Relaxed structures from a DFT study of F on O's site in In2O3 (Ia-3)

They can include metastable forms, forms that only their symmetry keeps from distorting, and reference structures, such as a clean host or a free molecule. Many lattices were held, and may come from another functional.

A supercell with the defect (1 F, 32 In and 47 O atoms, charge +1), relaxed in r2SCAN:
80
Lattice="0 0 -10.1756 0 10.1756 0 10.1756 0 0" pbc="T T T"
In 7.617 2.2 -10.17
In 5.086 5.09 -10.173
In 10.172 5.104 -10.158
In 7.628 7.286 -10.171
In 2.559 7.963 -10.16
In 5.102 10.168 -10.172
O 3.644 1.336 -9.226
O 6.51 3.745 -9.204
O 1.431 6.433 -9.197
O 8.756 8.833 -9.221
O 6.43 0.972 -8.757
O 9.212 1.421 -8.84
O 0.973 3.65 -8.835
O 3.739 4.112 -8.753
O 6.061 6.511 -8.831
O 4.119 8.748 -8.829
O 1.339 9.22 -8.752
O 8.83 6.056 -8.741
In 5.094 2.553 -7.998
In 0.001 7.62 -7.991
In 7.961 10.162 -7.653
In 2.206 5.092 -7.633
In 7.289 5.082 -7.627
In 2.891 10.167 -7.643
In 10.168 2.544 -7.289
In 5.087 7.623 -7.291
O 1.364 0.976 -6.458
O 4.15 1.408 -6.47
O 8.832 4.106 -6.496
O 3.745 6.058 -6.511
O 9.173 8.706 -6.463
O 6.426 9.2 -6.518
O 6.057 3.654 -6.431
O 0.973 6.52 -6.426
O 8.763 1.322 -6.056
O 1.426 3.743 -6.057
O 6.516 6.426 -6.06
O 3.652 8.833 -6.057
In 2.643 2.251 -5.193
In 10.158 10.089 -5.181
In 7.628 2.874 -5.087
In 5.101 5.097 -5.087
In 10.174 5.097 -5.083
In 2.546 7.295 -5.087
In 7.613 7.964 -5.087
In 5.082 10.162 -5.092
O 6.477 1.344 -4.121
O 3.669 3.757 -4.121
O 8.747 6.433 -4.11
O 1.422 8.898 -4.11
F 0.901 1.497 -3.793
O 3.653 1.001 -3.699
O 9.232 3.637 -3.728
O 6.445 4.112 -3.663
O 1.344 6.092 -3.66
O 4.118 6.521 -3.744
O 6.056 8.754 -3.744
O 8.842 9.223 -3.683
In 5.082 2.554 -2.884
In 10.164 7.641 -2.878
In 7.285 0.005 -2.552
In 2.885 5.106 -2.542
In 7.969 5.098 -2.543
In 2.256 10.117 -2.515
In 5.107 7.618 -2.198
In 10.124 2.609 -2.113
O 8.835 0.987 -1.44
O 6.054 1.425 -1.352
O 4.106 3.668 -1.352
O 1.336 4.135 -1.418
O 6.431 6.056 -1.424
O 3.778 9.187 -1.418
O 9.205 6.52 -1.339
O 0.99 8.745 -1.34
O 1.422 1.354 -1.085
O 3.663 6.431 -0.969
O 6.531 8.835 -0.978
O 8.718 3.774 -0.937
In 2.546 2.887 -0.014
In -0.001 10.173 -0.016

A supercell with the defect (1 F, 64 In and 95 O atoms, charge +1), relaxed in r2SCAN:
160
Lattice="-10.1756 -10.1756 0 -10.1756 0 -10.1756 0 -10.1756 -10.1756" pbc="T T T"
O -11.6 -11.516 -19.389
O -14.296 -13.836 -19.007
O -16.611 -16.237 -18.923
In -13.067 -15.262 -17.806
In -12.394 -10.182 -17.825
In -15.27 -12.719 -17.463
In -10.179 -7.633 -17.463
O -16.612 -14.292 -16.687
O -13.927 -11.141 -16.691
O -16.193 -18.947 -16.636
O -14.301 -16.688 -16.606
O -11.181 -11.644 -16.637
O -8.805 -9.205 -16.632
O -18.923 -16.617 -16.231
O -13.842 -13.918 -16.238
O -11.578 -8.854 -16.227
In -10.191 -10.265 -15.356
In -7.529 -7.93 -15.367
In -12.728 -17.463 -15.265
In -10.181 -15.252 -15.266
In -15.255 -15.249 -15.26
In -17.811 -13.059 -15.263
In -12.742 -12.382 -15.26
In -10.173 -5.088 -15.255
O -13.874 -19.005 -14.291
O -16.684 -16.599 -14.295
O -11.606 -13.908 -14.288
O -8.748 -11.453 -14.288
O -13.838 -8.832 -14.297
F -9.273 -8.68 -13.966
O -11.149 -16.681 -13.924
O -16.235 -13.832 -13.918
O -14.289 -11.597 -13.92
O -11.502 -11.125 -13.855
O -6.523 -9.178 -13.87
O -11.118 -6.546 -13.898
O -13.92 -16.234 -13.835
O -19.008 -14.294 -13.835
O -8.832 -14.256 -13.837
In -15.269 -17.799 -13.059
In -10.188 -12.714 -13.056
In -12.378 -15.262 -12.717
In -17.464 -15.247 -12.716
In -13.064 -10.17 -12.728
In -7.92 -10.237 -12.688
In -2.891 -10.175 -12.718
In -12.382 -5.078 -12.719
In -10.178 -17.802 -12.38
In -15.261 -12.716 -12.375
In -5.072 -12.736 -12.374
In -10.227 -7.57 -12.282
O -11.528 -19.373 -11.603
O -8.834 -16.227 -11.604
O -13.922 -14.29 -11.602
O -6.401 -11.166 -11.59
O -16.606 -11.143 -11.604
O -11.51 -9.195 -11.613
O -8.838 -6.045 -11.591
O -11.148 -13.832 -11.515
O -19.379 -11.599 -11.514
O -9.188 -11.607 -11.52
O -4.131 -8.751 -11.523
O -14.286 -8.747 -11.522
O -6.069 -6.507 -11.527
O -11.146 -3.66 -11.519
O -8.75 -8.823 -11.259
O -13.828 -11.514 -11.153
O -11.602 -16.604 -11.148
O -16.69 -13.916 -11.144
O -6.514 -13.923 -11.145
O -3.655 -11.52 -11.147
O -11.634 -6.404 -11.111
In -10.179 -20.346 -10.181
In -7.633 -17.464 -10.179
In -15.263 -15.259 -10.174
In -10.179 -15.265 -10.174
In -5.092 -15.265 -10.173
In -12.722 -13.065 -10.172
In -17.806 -12.37 -10.178
In -7.619 -12.392 -10.156
In -15.261 -10.178 -10.181
In -10.175 -10.182 -10.185
In -5.077 -10.18 -10.165
In -12.732 -7.981 -10.164
In -2.548 -7.969 -10.18
In -7.629 -7.286 -10.184
In -10.176 -5.068 -10.158
In -12.722 -2.886 -10.174
O -8.754 -13.92 -9.201
O -11.597 -11.521 -9.21
O -16.689 -8.833 -9.206
O -6.533 -8.836 -9.223
O -13.839 -6.429 -9.202
O -3.665 -6.431 -9.206
O -8.741 -3.74 -9.199
O -9.205 -16.692 -8.825
O -14.289 -13.839 -8.83
O -16.232 -11.607 -8.833
O -6.059 -11.598 -8.827
O -8.831 -11.141 -8.763
O -13.915 -9.211 -8.753
O -3.751 -9.196 -8.752
O -11.136 -8.752 -8.846
O -0.976 -8.751 -8.824
O -9.203 -6.521 -8.841
O -6.433 -6.059 -8.754
O -11.519 -14.298 -8.743
O -11.523 -4.112 -8.746
O -8.837 -0.96 -8.738
In -10.178 -12.721 -7.974
In -15.25 -7.627 -7.994
In -5.096 -7.626 -7.977
In -10.173 -2.552 -7.992
In -7.976 -15.257 -7.636
In -17.453 -10.188 -7.643
In -12.373 -10.181 -7.633
In -7.296 -10.17 -7.63
In -7.97 -5.089 -7.627
In -2.884 -5.094 -7.627
In -10.18 -7.628 -7.289
In -5.083 -2.551 -7.289
O -13.919 -11.154 -6.516
O -8.84 -9.199 -6.515
O -11.523 -6.055 -6.516
O -1.341 -6.071 -6.493
O -6.428 -4.116 -6.513
O -9.209 -13.845 -6.43
O -11.144 -11.602 -6.432
O -6.067 -8.745 -6.44
O -4.11 -6.521 -6.431
O -9.201 -3.645 -6.426
O -6.52 -11.517 -6.06
O -11.614 -8.83 -6.062
O -8.754 -6.422 -6.06
O -3.657 -3.749 -6.056
O -6.518 -1.344 -6.055
In -12.717 -12.38 -5.09
In -10.179 -10.172 -5.087
In -5.096 -10.171 -5.092
In -7.637 -7.969 -5.089
In -2.539 -7.3 -5.084
In -5.084 -5.092 -5.089
In -7.627 -2.884 -5.086
In -5.086 -0.017 -5.087
O -8.755 -11.519 -4.114
O -6.514 -6.426 -4.117
O -1.425 -3.753 -4.113
O -11.527 -11.148 -3.664
O -6.433 -9.199 -3.664
O -9.208 -8.746 -3.745
O -3.73 -6.063 -3.663
O -6.059 -3.659 -3.743
O -4.123 -1.425 -3.742
In -10.176 -12.715 -2.883
In -5.09 -7.629 -2.887
In -7.976 -10.171 -2.545
In -7.292 -5.084 -2.545
O -3.744 -4.12 -1.422
O -6.059 -6.514 -1.344
O -8.754 -8.827 -0.973

A supercell with the defect (1 F, 32 In and 47 O atoms, charge +1), relaxed in HSE06:
80
Lattice="0 0 -10.1514 0 10.1514 0 10.1514 0 0" pbc="T T T"
In 7.597 2.195 -10.145
In 5.073 5.079 -10.148
In 10.147 5.094 -10.131
In 7.609 7.27 -10.146
In 2.551 7.946 -10.133
In 5.088 10.145 -10.147
O 3.636 1.336 -9.201
O 6.492 3.737 -9.18
O 1.425 6.42 -9.171
O 8.735 8.812 -9.195
O 9.188 1.418 -8.816
O 0.972 3.644 -8.812
O 6.047 6.496 -8.808
O 4.107 8.73 -8.806
O 6.415 0.972 -8.737
O 3.729 4.103 -8.733
O 8.807 6.045 -8.72
O 1.336 9.198 -8.731
In 5.082 2.549 -7.98
In -0.001 7.603 -7.972
In 2.199 5.082 -7.614
In 7.27 5.072 -7.608
In 2.884 10.144 -7.624
In 7.942 10.14 -7.634
In 10.144 2.54 -7.269
In 5.074 7.606 -7.272
O 4.138 1.406 -6.455
O 8.811 4.096 -6.478
O 3.735 6.048 -6.494
O 6.411 9.177 -6.5
O 1.361 0.976 -6.439
O 6.044 3.648 -6.415
O 0.972 6.505 -6.409
O 9.15 8.688 -6.447
O 8.742 1.32 -6.043
O 1.422 3.734 -6.044
O 6.498 6.413 -6.046
O 3.644 8.814 -6.043
In 2.639 2.246 -5.183
In 10.131 10.065 -5.169
In 7.61 2.871 -5.073
In 5.088 5.087 -5.074
In 10.15 5.086 -5.069
In 2.54 7.278 -5.074
In 7.594 7.947 -5.074
In 5.07 10.139 -5.08
O 6.459 1.343 -4.109
O 3.661 3.748 -4.11
O 8.728 6.42 -4.098
O 1.417 8.879 -4.096
F 0.889 1.495 -3.78
O 3.64 1.002 -3.69
O 9.206 3.633 -3.714
O 6.43 4.102 -3.655
O 1.341 6.081 -3.651
O 4.105 6.506 -3.733
O 6.042 8.736 -3.734
O 8.819 9.199 -3.674
In 5.07 2.55 -2.878
In 10.139 7.624 -2.871
In 7.265 0.006 -2.545
In 2.878 5.095 -2.535
In 7.95 5.089 -2.536
In 2.251 10.093 -2.504
In 5.094 7.601 -2.191
In 10.095 2.607 -2.102
O 8.811 0.988 -1.432
O 1.332 4.125 -1.411
O 6.415 6.045 -1.418
O 3.767 9.164 -1.411
O 6.039 1.422 -1.349
O 4.094 3.662 -1.35
O 9.18 6.505 -1.336
O 0.988 8.727 -1.336
O 1.416 1.353 -1.083
O 3.654 6.418 -0.967
O 6.512 8.815 -0.976
O 8.696 3.766 -0.934
In 2.539 2.883 -0.013
In 10.148 10.149 -0.014

A supercell with the defect (1 F, 32 In and 47 O atoms, charge +1), relaxed in PBEsol:
80
Lattice="0 0 -10.1698 0 10.1698 0 10.1698 0 0" pbc="T T T"
In 7.611 2.199 -10.163
In 5.082 5.088 -10.166
In 7.623 7.282 -10.164
In 2.556 7.962 -10.152
In 5.098 10.164 -10.165
In 10.165 5.103 -10.15
O 3.643 1.338 -9.218
O 6.503 3.745 -9.197
O 1.428 6.431 -9.189
O 8.752 8.829 -9.213
O 6.426 0.974 -8.751
O 9.204 1.42 -8.833
O 0.972 3.65 -8.829
O 6.058 6.507 -8.824
O 4.116 8.746 -8.823
O 3.735 4.111 -8.749
O 8.823 6.056 -8.736
O 1.338 9.215 -8.749
In 5.09 2.553 -7.994
In 0 7.618 -7.988
In 2.202 5.091 -7.627
In 7.282 5.08 -7.622
In 2.89 10.163 -7.638
In 7.958 10.158 -7.647
In 10.162 2.544 -7.281
In 5.084 7.62 -7.284
O 1.363 0.978 -6.454
O 4.147 1.406 -6.465
O 8.826 4.104 -6.489
O 3.742 6.057 -6.505
O 9.165 8.703 -6.459
O 6.422 9.195 -6.51
O 6.054 3.654 -6.426
O 0.973 6.516 -6.421
O 8.759 1.323 -6.053
O 1.422 3.742 -6.054
O 6.509 6.424 -6.057
O 3.65 8.829 -6.054
In 2.641 2.249 -5.19
In 10.152 10.084 -5.178
In 7.623 2.876 -5.082
In 5.097 5.095 -5.083
In 10.168 5.095 -5.079
In 2.544 7.29 -5.083
In 7.608 7.963 -5.083
In 5.078 10.157 -5.087
O 6.471 1.344 -4.116
O 3.667 3.756 -4.116
O 8.743 6.432 -4.106
O 1.419 8.893 -4.104
F 0.898 1.502 -3.791
O 3.651 1.003 -3.697
O 9.222 3.641 -3.723
O 6.44 4.11 -3.661
O 1.342 6.091 -3.658
O 4.113 6.517 -3.741
O 6.052 8.751 -3.74
O 8.835 9.218 -3.681
In 5.078 2.554 -2.883
In 10.157 7.639 -2.878
In 7.278 0.006 -2.549
In 2.884 5.105 -2.54
In 7.966 5.097 -2.54
In 2.254 10.113 -2.511
In 5.103 7.614 -2.194
In 10.115 2.61 -2.109
O 8.827 0.989 -1.435
O 4.102 3.669 -1.351
O 1.335 4.133 -1.413
O 6.426 6.055 -1.42
O 3.774 9.181 -1.413
O 6.05 1.424 -1.35
O 9.198 6.517 -1.338
O 0.989 8.743 -1.339
O 1.418 1.355 -1.083
O 3.662 6.429 -0.968
O 6.524 8.831 -0.977
O 8.711 3.775 -0.935
In 10.168 0 -0.015
In 2.543 2.889 -0.013
